Relaxed structures: ZrS3

A uniaxial stress strained ZrS3 along [010]. Positive strain is tensile. The atoms and the rest of the lattice relaxed, so that the only stress is the imposed one.

ZrS3 (P21/m), -3% uniaxial strain along [010], relaxed in r2SCAN+D3(BJ) (our DFT code):
{"group": "P2_1/m", "cell": {"a": 5.163, "b": 3.525, "c": 9.073, "beta": 97.18}, "sites": [["S", "2e", 0.025, 0.75, 0.8295], ["S", "2e", 0.2626, 0.25, 0.5566], ["S", "2e", 0.3749, 0.25, 0.1674], ["Zr", "2e", 0.2165, 0.75, 0.3462]]}

ZrS3 (P21/m), -3% uniaxial strain along [010], relaxed in rVV10 (our DFT code):
{"group": "P2_1/m", "cell": {"a": 5.215, "b": 3.563, "c": 9.138, "beta": 96.81}, "sites": [["S", "2e", 0.0233, 0.75, 0.8306], ["S", "2e", 0.262, 0.25, 0.5564], ["S", "2e", 0.3791, 0.25, 0.1654], ["Zr", "2e", 0.2181, 0.75, 0.3452]]}

ZrS3 (P21/m), -3% uniaxial strain along [010], relaxed in LDA (GPAW):
{"group": "P2_1/m", "cell": {"a": 5.03, "b": 3.463, "c": 8.86, "beta": 96.96}, "sites": [["S", "2e", 0.0305, 0.75, 0.8332], ["S", "2e", 0.2626, 0.25, 0.5584], ["S", "2e", 0.3823, 0.25, 0.1637], ["Zr", "2e", 0.2167, 0.75, 0.3438]]}

ZrS3 (P21/m), -3% uniaxial strain along [010], relaxed in HSE06+D3(BJ) (our DFT code):
{"group": "P2_1/m", "cell": {"a": 5.07, "b": 3.483, "c": 8.871, "beta": 97.04}, "sites": [["S", "2e", 0.0286, 0.75, 0.8331], ["S", "2e", 0.2627, 0.25, 0.558], ["S", "2e", 0.3766, 0.25, 0.1617], ["Zr", "2e", 0.2168, 0.75, 0.3437]]}

ZrS3 (P21/m), -1.5% uniaxial strain along [010], relaxed in r2SCAN+D3(BJ) (our DFT code):
{"group": "P2_1/m", "cell": {"a": 5.15, "b": 3.579, "c": 9.033, "beta": 97.21}, "sites": [["S", "2e", 0.0256, 0.75, 0.829], ["S", "2e", 0.2624, 0.25, 0.5555], ["S", "2e", 0.3751, 0.25, 0.1676], ["Zr", "2e", 0.2163, 0.75, 0.3457]]}

ZrS3 (P21/m), -1.5% uniaxial strain along [010], relaxed in rVV10 (our DFT code):
{"group": "P2_1/m", "cell": {"a": 5.201, "b": 3.618, "c": 9.096, "beta": 96.84}, "sites": [["S", "2e", 0.0241, 0.75, 0.8301], ["S", "2e", 0.2619, 0.25, 0.5553], ["S", "2e", 0.3791, 0.25, 0.1655], ["Zr", "2e", 0.2178, 0.75, 0.3446]]}

ZrS3 (P21/m), -1.5% uniaxial strain along [010], relaxed in LDA (GPAW):
{"group": "P2_1/m", "cell": {"a": 5.017, "b": 3.517, "c": 8.822, "beta": 97.02}, "sites": [["S", "2e", 0.0314, 0.75, 0.8325], ["S", "2e", 0.2624, 0.25, 0.5571], ["S", "2e", 0.3821, 0.25, 0.1639], ["Zr", "2e", 0.2164, 0.75, 0.3432]]}

ZrS3 (P21/m), -1.5% uniaxial strain along [010], relaxed in HSE06+D3(BJ) (our DFT code):
{"group": "P2_1/m", "cell": {"a": 5.059, "b": 3.536, "c": 8.83, "beta": 97.06}, "sites": [["S", "2e", 0.0291, 0.75, 0.8326], ["S", "2e", 0.2625, 0.25, 0.5569], ["S", "2e", 0.3767, 0.25, 0.162], ["Zr", "2e", 0.2165, 0.75, 0.3431]]}

ZrS3 (P21/m), +1.5% uniaxial strain along [010], relaxed in r2SCAN+D3(BJ) (our DFT code):
{"group": "P2_1/m", "cell": {"a": 5.122, "b": 3.688, "c": 8.949, "beta": 97.26}, "sites": [["S", "2e", 0.0268, 0.75, 0.8283], ["S", "2e", 0.2621, 0.25, 0.5533], ["S", "2e", 0.3755, 0.25, 0.1679], ["Zr", "2e", 0.2158, 0.75, 0.3444]]}

ZrS3 (P21/m), +1.5% uniaxial strain along [010], relaxed in rVV10 (our DFT code):
{"group": "P2_1/m", "cell": {"a": 5.171, "b": 3.728, "c": 9.009, "beta": 96.89}, "sites": [["S", "2e", 0.0255, 0.75, 0.8294], ["S", "2e", 0.2616, 0.25, 0.5532], ["S", "2e", 0.3793, 0.25, 0.1654], ["Zr", "2e", 0.2173, 0.75, 0.3432]]}

ZrS3 (P21/m), +1.5% uniaxial strain along [010], relaxed in LDA (GPAW):
{"group": "P2_1/m", "cell": {"a": 4.991, "b": 3.624, "c": 8.74, "beta": 97.11}, "sites": [["S", "2e", 0.0335, 0.75, 0.8313], ["S", "2e", 0.2622, 0.25, 0.5547], ["S", "2e", 0.3815, 0.25, 0.164], ["Zr", "2e", 0.2157, 0.75, 0.3419]]}

ZrS3 (P21/m), +1.5% uniaxial strain along [010], relaxed in HSE06+D3(BJ) (our DFT code):
{"group": "P2_1/m", "cell": {"a": 5.035, "b": 3.644, "c": 8.744, "beta": 97.11}, "sites": [["S", "2e", 0.0301, 0.75, 0.8317], ["S", "2e", 0.2621, 0.25, 0.5546], ["S", "2e", 0.377, 0.25, 0.1622], ["Zr", "2e", 0.2161, 0.75, 0.3418]]}

ZrS3 (P21/m), +3% uniaxial strain along [010], relaxed in r2SCAN+D3(BJ) (our DFT code):
{"group": "P2_1/m", "cell": {"a": 5.107, "b": 3.743, "c": 8.905, "beta": 97.29}, "sites": [["S", "2e", 0.0275, 0.75, 0.828], ["S", "2e", 0.2619, 0.25, 0.5523], ["S", "2e", 0.3757, 0.25, 0.1679], ["Zr", "2e", 0.2156, 0.75, 0.3437]]}

ZrS3 (P21/m), +3% uniaxial strain along [010], relaxed in rVV10 (our DFT code):
{"group": "P2_1/m", "cell": {"a": 5.155, "b": 3.784, "c": 8.963, "beta": 96.92}, "sites": [["S", "2e", 0.0264, 0.75, 0.8292], ["S", "2e", 0.2615, 0.25, 0.5522], ["S", "2e", 0.3792, 0.25, 0.1653], ["Zr", "2e", 0.217, 0.75, 0.3425]]}

ZrS3 (P21/m), +3% uniaxial strain along [010], relaxed in LDA (GPAW):
{"group": "P2_1/m", "cell": {"a": 4.977, "b": 3.677, "c": 8.696, "beta": 97.15}, "sites": [["S", "2e", 0.0345, 0.75, 0.8308], ["S", "2e", 0.262, 0.25, 0.5535], ["S", "2e", 0.3813, 0.25, 0.1638], ["Zr", "2e", 0.2154, 0.75, 0.3411]]}

ZrS3 (P21/m), +3% uniaxial strain along [010], relaxed in HSE06+D3(BJ) (our DFT code):
{"group": "P2_1/m", "cell": {"a": 5.022, "b": 3.698, "c": 8.697, "beta": 97.13}, "sites": [["S", "2e", 0.0307, 0.75, 0.8314], ["S", "2e", 0.262, 0.25, 0.5535], ["S", "2e", 0.3771, 0.25, 0.1622], ["Zr", "2e", 0.2159, 0.75, 0.341]]}

ZrS3 (P21/m), +3% uniaxial strain along [010], other dimensions held, relaxed in r2SCAN+D3(BJ) (our DFT code):
{"group": "P2_1/m", "cell": {"a": 5.137, "b": 3.743, "c": 8.993, "beta": 97.29}, "sites": [["S", "2e", 0.0253, 0.75, 0.8256], ["S", "2e", 0.2618, 0.25, 0.552], ["S", "2e", 0.3759, 0.25, 0.1714], ["Zr", "2e", 0.216, 0.75, 0.3454]]}

ZrS3 (P21/m), +3% uniaxial strain along [010], other dimensions held, relaxed in rVV10 (our DFT code):
{"group": "P2_1/m", "cell": {"a": 5.186, "b": 3.784, "c": 9.054, "beta": 96.86}, "sites": [["S", "2e", 0.0234, 0.75, 0.827], ["S", "2e", 0.2612, 0.25, 0.5518], ["S", "2e", 0.3802, 0.25, 0.169], ["Zr", "2e", 0.2175, 0.75, 0.3442]]}

ZrS3 (P21/m), +3% uniaxial strain along [010], other dimensions held, relaxed in LDA (GPAW):
{"group": "P2_1/m", "cell": {"a": 5.004, "b": 3.677, "c": 8.783, "beta": 97.09}, "sites": [["S", "2e", 0.0313, 0.75, 0.8288], ["S", "2e", 0.2619, 0.25, 0.5534], ["S", "2e", 0.3827, 0.25, 0.1679], ["Zr", "2e", 0.2158, 0.75, 0.3429]]}

ZrS3 (P21/m), +3% uniaxial strain along [010], other dimensions held, relaxed in HSE06+D3(BJ) (our DFT code):
{"group": "P2_1/m", "cell": {"a": 5.047, "b": 3.698, "c": 8.79, "beta": 97.09}, "sites": [["S", "2e", 0.0284, 0.75, 0.8292], ["S", "2e", 0.2617, 0.25, 0.5531], ["S", "2e", 0.3778, 0.25, 0.1659], ["Zr", "2e", 0.216, 0.75, 0.3427]]}
